Relaxed structures: CoFe2Se4

In CoFe2Se4, every Co atom was replaced by Cu or Zn. Each began in the structure of CoFe2Se4, and the atoms and the lattice relaxed within its symmetry.

CoFe2Se4 (C2/m), spin-polarized, relaxed in PBEsol (our DFT code):
{"group": "C2/m", "cell": {"a": 11.756, "b": 3.467, "c": 5.917, "beta": 117.54}, "sites": [["Co", "2a", 0, 0, 0], ["Fe", "4i", 0.2387, 0.5, 0.695], ["Se", "4i", 0.1097, 0, 0.4502], ["Se", "4i", 0.1379, 0.5, 0.9822]]}

CoFe2Se4 (C2/m), spin-polarized, relaxed in vdW-DF2 (VASP) (doubtful):
{"group": "C2/m", "cell": {"a": 12.754, "b": 3.62, "c": 6.401, "beta": 117.7}, "sites": [["Co", "2a", 0, 0, 0], ["Fe", "4i", 0.2413, 0.5, 0.6964], ["Se", "4i", 0.1128, 0, 0.4465], ["Se", "4i", 0.1332, 0.5, 0.978]]}

CoFe2Se4 (C2/m), spin-polarized, relaxed in HSE06 (our DFT code) (doubtful):
{"group": "C2/m", "cell": {"a": 12.4, "b": 3.772, "c": 6.286, "beta": 119.09}, "sites": [["Co", "2a", 0, 0, 0], ["Fe", "4i", 0.2354, 0.5, 0.7112], ["Se", "4i", 0.1087, 0, 0.4425], ["Se", "4i", 0.1301, 0.5, 0.9771]]}

ZnFe2Se4 (C2/m), spin-polarized, unstable to distortion according to a learned potential, relaxed in vdW-DF2 (VASP):
{"group": "C2/m", "cell": {"a": 14.012, "b": 3.741, "c": 6.219, "beta": 116.24}, "sites": [["Fe", "4i", 0.2401, 0.5, 0.7098], ["Se", "4i", 0.1323, 0, 0.4671], ["Se", "4i", 0.1496, 0.5, 0.9889], ["Zn", "2a", 0, 0, 0]]}

ZnFe2Se4 (C2/m), spin-polarized, unstable to distortion according to a learned potential, relaxed in HSE06 (our DFT code) (doubtful):
{"group": "C2/m", "cell": {"a": 13.255, "b": 3.816, "c": 6.269, "beta": 116.94}, "sites": [["Fe", "4i", 0.2367, 0.5, 0.7196], ["Se", "4i", 0.1236, 0, 0.4542], ["Se", "4i", 0.1376, 0.5, 0.9804], ["Zn", "2a", 0, 0, 0]]}

ZnFe2Se4 (C2/m), spin-polarized, unstable to distortion according to a learned potential, relaxed in LDA (CP2K):
{"group": "C2/m", "cell": {"a": 12.553, "b": 3.575, "c": 5.947, "beta": 118.05}, "sites": [["Fe", "4i", 0.2481, 0.5, 0.7093], ["Se", "4i", 0.1243, 0, 0.4789], ["Se", "4i", 0.1471, 0.5, 0.9818], ["Zn", "2a", 0, 0, 0]]}
